Relaxed structures: Ti4C2SSe

Films of Ti4C2SSe with (11-20) faces were cut to different thicknesses. Each has the bulk's composition, and bare surfaces. The in-plane lattice was held at the bulk's, and all atoms relaxed.

Ti4C2SSe (P-6m2), relaxed in PBEsol:
{"group": "P-6m2", "cell": {"a": 3.195, "c": 11.359}, "sites": [["C", "2h", "1/3", "2/3", 0.2558], ["S", "1b", 0, 0, 0.5], ["Se", "1e", "2/3", "1/3", 0], ["Ti", "2g", 0, 0, 0.1598], ["Ti", "2i", "2/3", "1/3", 0.3532]]}

Ti4C2SSe (P-6m2), relaxed in r2SCAN+D3(BJ)-ATM:
{"group": "P-6m2", "cell": {"a": 3.221, "c": 11.394}, "sites": [["C", "2h", "1/3", "2/3", 0.2555], ["S", "1b", 0, 0, 0.5], ["Se", "1e", "2/3", "1/3", 0], ["Ti", "2g", 0, 0, 0.1599], ["Ti", "2i", "2/3", "1/3", 0.3524]]}

The (11-20) surface of Ti4C2SSe (P-6m2), 4.8 Å film, relaxed in r2SCAN:
24
Lattice="11.4325 0 0 0 5.5995 0 0 0 16.1947" pbc="T T F"
Se 0 2.515 5.941
S 5.716 1.229 6.139
C 2.91 4.667 6.62
C 8.523 4.667 6.62
Ti 1.824 0.774 6.655
Ti 9.608 0.774 6.655
Ti 4.023 2.95 6.688
Ti 7.409 2.95 6.688
Ti 4.087 0.067 8.097
Ti 7.346 0.067 8.097
C 2.895 1.863 8.097
C 8.538 1.863 8.097
Ti 1.756 3.673 8.097
Ti 9.677 3.673 8.097
S 5.716 3.864 8.097
Se 0 5.474 8.097
Ti 1.824 0.774 9.54
Ti 9.608 0.774 9.54
Ti 4.023 2.95 9.506
Ti 7.409 2.95 9.506
C 2.91 4.667 9.575
C 8.523 4.667 9.575
S 5.716 1.229 10.055
Se 0 2.515 10.254

The (11-20) surface of Ti4C2SSe (P-6m2), 4.8 Å film, relaxed in PBEsol:
24
Lattice="11.3597 0 0 0 5.5334 0 0 0 16.1947" pbc="T T F"
Se 0 2.551 6.028
S 5.68 1.166 6.203
C 2.893 4.609 6.625
C 8.467 4.609 6.625
Ti 1.817 0.781 6.657
Ti 9.543 0.781 6.657
Ti 3.999 2.896 6.688
Ti 7.361 2.896 6.688
Ti 4.074 0.063 8.097
Ti 7.286 0.063 8.097
C 2.883 1.839 8.097
C 8.477 1.839 8.097
Ti 1.732 3.628 8.097
Ti 9.627 3.628 8.097
S 5.68 3.782 8.097
Se 0 5.446 8.097
Ti 1.817 0.781 9.537
Ti 9.543 0.781 9.537
Ti 3.999 2.896 9.507
Ti 7.361 2.896 9.507
C 2.893 4.609 9.57
C 8.467 4.609 9.57
S 5.68 1.166 9.991
Se 0 2.551 10.166

The (11-20) surface of Ti4C2SSe (P-6m2), 4.8 Å film, relaxed in r2SCAN+D3(BJ)-ATM:
24
Lattice="11.3943 0 0 0 5.5791 0 0 0 16.1947" pbc="T T F"
Se 0 2.525 5.952
S 5.697 1.21 6.145
C 2.899 4.649 6.619
C 8.495 4.649 6.619
Ti 1.818 0.775 6.653
Ti 9.576 0.775 6.653
Ti 4.01 2.935 6.687
Ti 7.384 2.935 6.687
Ti 4.077 0.066 8.097
Ti 7.317 0.066 8.097
C 2.886 1.856 8.097
C 8.508 1.856 8.097
Ti 1.743 3.659 8.097
Ti 9.651 3.659 8.097
S 5.697 3.842 8.097
Se 0 5.463 8.097
Ti 1.818 0.775 9.542
Ti 9.576 0.775 9.542
Ti 4.01 2.935 9.508
Ti 7.384 2.935 9.508
C 2.899 4.649 9.576
C 8.495 4.649 9.576
S 5.697 1.21 10.05
Se 0 2.525 10.243

The (11-20) surface of Ti4C2SSe (P-6m2), 6.4 Å film, relaxed in r2SCAN:
32
Lattice="11.4325 0 0 0 5.5995 0 0 0 17.792" pbc="T T F"
Se 0 2.448 5.845
S 5.716 1.264 6.093
C 2.916 4.666 6.622
C 8.517 4.666 6.622
Ti 1.807 0.775 6.657
Ti 9.626 0.775 6.657
Ti 4.042 2.95 6.708
Ti 7.391 2.95 6.708
Ti 4.044 0.044 8.097
Ti 7.389 0.044 8.097
C 2.902 1.868 8.063
C 8.531 1.868 8.063
Ti 1.807 3.705 8.102
Ti 9.625 3.705 8.102
S 5.716 3.826 8.127
Se 0 5.507 8.101
Ti 1.807 0.906 9.69
Ti 9.625 0.906 9.69
S 5.716 1.026 9.665
Se 0 2.707 9.691
Ti 4.044 2.844 9.695
Ti 7.389 2.844 9.695
C 2.902 4.667 9.729
C 8.531 4.667 9.729
Ti 4.042 0.151 11.084
Ti 7.391 0.151 11.084
Ti 1.807 3.575 11.135
Ti 9.626 3.575 11.135
C 2.916 1.866 11.17
C 8.517 1.866 11.17
S 5.716 4.064 11.699
Se 0 5.248 11.947

The (11-20) surface of Ti4C2SSe (P-6m2), 6.4 Å film, relaxed in PBEsol:
32
Lattice="11.3597 0 0 0 5.5334 0 0 0 17.792" pbc="T T F"
Se 0 2.525 5.995
S 5.68 1.176 6.206
C 2.899 4.609 6.631
C 8.461 4.609 6.631
Ti 1.793 0.782 6.684
Ti 9.567 0.782 6.684
Ti 4.025 2.897 6.732
Ti 7.335 2.897 6.732
Ti 4.034 0.041 8.09
Ti 7.326 0.041 8.09
C 2.886 1.842 8.088
C 8.474 1.842 8.088
Ti 1.779 3.655 8.088
Ti 9.581 3.655 8.088
S 5.68 3.764 8.137
Se 0 5.461 8.113
Ti 1.779 0.888 9.704
Ti 9.581 0.888 9.704
S 5.68 0.997 9.655
Se 0 2.694 9.679
Ti 4.034 2.808 9.702
Ti 7.326 2.808 9.702
C 2.886 4.609 9.704
C 8.474 4.609 9.704
Ti 4.025 0.13 11.06
Ti 7.335 0.13 11.06
Ti 1.793 3.549 11.108
Ti 9.567 3.549 11.108
C 2.899 1.842 11.161
C 8.461 1.842 11.161
S 5.68 3.942 11.586
Se 0 5.292 11.797

The (11-20) surface of Ti4C2SSe (P-6m2), 6.4 Å film, relaxed in r2SCAN+D3(BJ)-ATM:
32
Lattice="11.3943 0 0 0 5.5791 0 0 0 17.792" pbc="T T F"
Se 0 2.471 5.873
S 5.697 1.237 6.111
C 2.906 4.648 6.621
C 8.489 4.648 6.621
Ti 1.802 0.779 6.657
Ti 9.592 0.779 6.657
Ti 4.028 2.933 6.708
Ti 7.366 2.933 6.708
Ti 4.034 0.042 8.095
Ti 7.36 0.042 8.095
C 2.892 1.86 8.07
C 8.502 1.86 8.07
Ti 1.795 3.691 8.098
Ti 9.599 3.691 8.098
S 5.697 3.806 8.126
Se 0 5.494 8.1
Ti 1.795 0.901 9.694
Ti 9.599 0.901 9.694
S 5.697 1.016 9.666
Se 0 2.704 9.692
Ti 4.034 2.832 9.697
Ti 7.36 2.832 9.697
C 2.892 4.649 9.722
C 8.502 4.649 9.722
Ti 4.028 0.143 11.084
Ti 7.366 0.143 11.084
Ti 1.802 3.569 11.135
Ti 9.592 3.569 11.135
C 2.906 1.859 11.171
C 8.489 1.859 11.171
S 5.697 4.026 11.681
Se 0 5.26 11.919

The (11-20) surface of Ti4C2SSe (P-6m2), 8.0 Å film, relaxed in r2SCAN:
40
Lattice="11.4325 0 0 0 5.5995 0 0 0 19.3893" pbc="T T F"
Se 0 2.474 5.835
S 5.716 1.209 6.14
Ti 1.821 0.795 6.639
Ti 9.612 0.795 6.639
C 2.917 4.666 6.634
C 8.515 4.666 6.634
Ti 4.041 2.936 6.704
Ti 7.392 2.936 6.704
Se 0 5.526 8.038
Ti 4.06 0.051 8.071
Ti 7.372 0.051 8.071
C 2.899 1.869 8.069
C 8.534 1.869 8.069
Ti 1.798 3.703 8.078
Ti 9.635 3.703 8.078
S 5.716 3.806 8.096
Ti 1.84 0.92 9.695
Ti 9.593 0.92 9.695
S 5.716 0.988 9.695
Se 0 2.741 9.695
Ti 4.013 2.819 9.695
Ti 7.419 2.819 9.695
C 2.908 4.669 9.695
C 8.524 4.669 9.695
Ti 4.06 0.051 11.318
Ti 7.372 0.051 11.318
C 2.899 1.869 11.32
C 8.534 1.869 11.32
Ti 1.798 3.703 11.311
Ti 9.635 3.703 11.311
S 5.716 3.806 11.294
Se 0 5.526 11.351
Ti 4.041 2.936 12.685
Ti 7.392 2.936 12.685
Ti 1.821 0.795 12.751
Ti 9.612 0.795 12.751
C 2.917 4.666 12.756
C 8.515 4.666 12.756
S 5.716 1.209 13.25
Se 0 2.474 13.555

The (11-20) surface of Ti4C2SSe (P-6m2), 8.0 Å film, relaxed in PBEsol:
40
Lattice="11.3597 0 0 0 5.5334 0 0 0 19.3893" pbc="T T F"
Se 0 2.542 5.989
S 5.68 1.15 6.225
Ti 1.809 0.798 6.671
Ti 9.551 0.798 6.671
Ti 4.023 2.885 6.729
Ti 7.337 2.885 6.729
C 2.903 4.61 6.652
C 8.457 4.61 6.652
Ti 4.044 0.04 8.091
Ti 7.315 0.04 8.091
C 2.886 1.842 8.093
C 8.474 1.842 8.093
Ti 1.771 3.657 8.083
S 5.68 3.747 8.121
Ti 9.588 3.657 8.083
Se 0 5.478 8.066
Ti 1.819 0.901 9.695
Ti 9.541 0.901 9.695
S 5.68 0.968 9.695
Se 0 2.719 9.695
Ti 3.993 2.787 9.695
Ti 7.367 2.787 9.695
C 2.889 4.61 9.695
C 8.471 4.61 9.695
Ti 4.044 0.04 11.299
Ti 7.315 0.04 11.299
C 2.886 1.842 11.296
C 8.474 1.842 11.296
Ti 1.771 3.657 11.307
S 5.68 3.747 11.269
Ti 9.588 3.657 11.307
Se 0 5.478 11.323
Ti 1.809 0.798 12.718
Ti 9.551 0.798 12.718
Ti 4.023 2.885 12.66
Ti 7.337 2.885 12.66
C 2.903 4.61 12.738
C 8.457 4.61 12.738
S 5.68 1.15 13.165
Se 0 2.542 13.401

The (11-20) surface of Ti4C2SSe (P-6m2), 8.0 Å film, relaxed in r2SCAN+D3(BJ)-ATM:
40
Lattice="11.3943 0 0 0 5.5791 0 0 0 19.3893" pbc="T T F"
Se 0 2.496 5.869
S 5.697 1.19 6.152
Ti 1.815 0.797 6.643
Ti 9.579 0.797 6.643
C 2.908 4.649 6.635
C 8.486 4.649 6.635
Ti 4.028 2.921 6.707
Ti 7.366 2.921 6.707
Se 0 5.512 8.045
Ti 4.049 0.047 8.075
Ti 7.345 0.047 8.075
C 2.89 1.861 8.075
C 8.504 1.861 8.075
Ti 1.786 3.688 8.077
Ti 9.608 3.688 8.077
S 5.697 3.788 8.102
Ti 1.83 0.914 9.695
Ti 9.564 0.914 9.695
S 5.697 0.982 9.695
Se 0 2.735 9.695
Ti 4.001 2.809 9.695
Ti 7.393 2.809 9.695
C 2.897 4.65 9.695
C 8.497 4.65 9.695
Ti 4.049 0.047 11.314
Ti 7.345 0.047 11.314
C 2.89 1.861 11.315
C 8.504 1.861 11.315
Ti 1.786 3.688 11.312
Ti 9.608 3.688 11.312
S 5.697 3.788 11.288
Se 0 5.512 11.344
Ti 1.815 0.797 12.746
Ti 9.579 0.797 12.746
Ti 4.028 2.921 12.682
Ti 7.366 2.921 12.682
C 2.908 4.649 12.754
C 8.486 4.649 12.754
S 5.697 1.19 13.237
Se 0 2.496 13.52
